Crystal record: Mg4HgS2Se3 (R3m)

Mg4HgS2Se3 was modelled from Cd4HgS2Se3 (R3m; itself made from CdSe by substitution) by replacing Cd by Mg.

We optimised the atoms and lattice with plane-wave HSE06, keeping the symmetry. For comparison we relaxed it with r2SCAN and the machine-learned potential PET-OMAD-S.

Computing times, on virtual CPUs of a shared AMD EPYC server
Method | k-points | One run
HSE06 | 4×4×4 | 1.8 min on 2 CPUs
r2SCAN | 8×8×8 | 3.9 min on 1 CPU
r2SCAN+rVV10 | 8×8×8 | 1.9 min on 2 CPUs
DD-r2SCANH | 4×4×4 | 71 s on 4 CPUs
PET-OMAD-S | n/a | under 1 s on 1 CPU
One run is the wall time to compute the 10-atom cell from scratch, at fixed geometry with those k-points, plus any analysis of its bands, orbitals and charges, which differs between methods. One run of DD-r2SCANH leaves out the run for its permittivity. Semilocal runs correct the energies, forces and stresses of HSE06 for a coarse k-mesh, and a single run's time leaves them out.

Spin-orbit coupling is left out of the properties listed below, though the crystal holds Hg. The formation energy's elemental references include the S8 molecule. The HSE06 k-mesh is coarse, which can put its gap about 0.05 eV off.

The crystal is trigonal (R3m). Its primitive cell in POSCAR format:
Mg4HgS2Se3
1.0
-4.1634 0 0
2.0817 -3.6056 0
2.0817 1.2019 16.9653
S Se Mg Hg
2 3 4 1
Direct
0.6975 0.8487 0.5462
0.1031 0.0515 0.1546
0.3061 0.6531 0.9592
0.4937 0.2468 0.7405
0.8995 0.4497 0.3492
0.0066 0.0033 0.0099
0.3923 0.1961 0.5884
0.6011 0.8005 0.4016
0.7981 0.3991 0.1972
0.2021 0.601 0.8031

Band gap (eV): HSE06 gives 1.70, r2SCAN gives 1.26
Formation energy (eV/atom): HSE06 gives −1.236, r2SCAN gives −1.281, PET-OMAD-S gives −1.075
Volume per atom (Å³): HSE06 gives 25.47, r2SCAN gives 25.43, PET-OMAD-S gives 25.18
Bulk modulus (GPa): PET-OMAD-S gives 50

In HSE06 the gap is direct. The hybrid DD-r2SCANH in a DFT program disagrees on the band gap, giving 2.32 eV. PBEsol in a DFT program disagrees on the band gap, giving 0.78 eV.

At 0 K, HSE06 finds no imaginary vibration at the zone centre, though PBEsol in a DFT program finds a vibration that is very soft or unstable.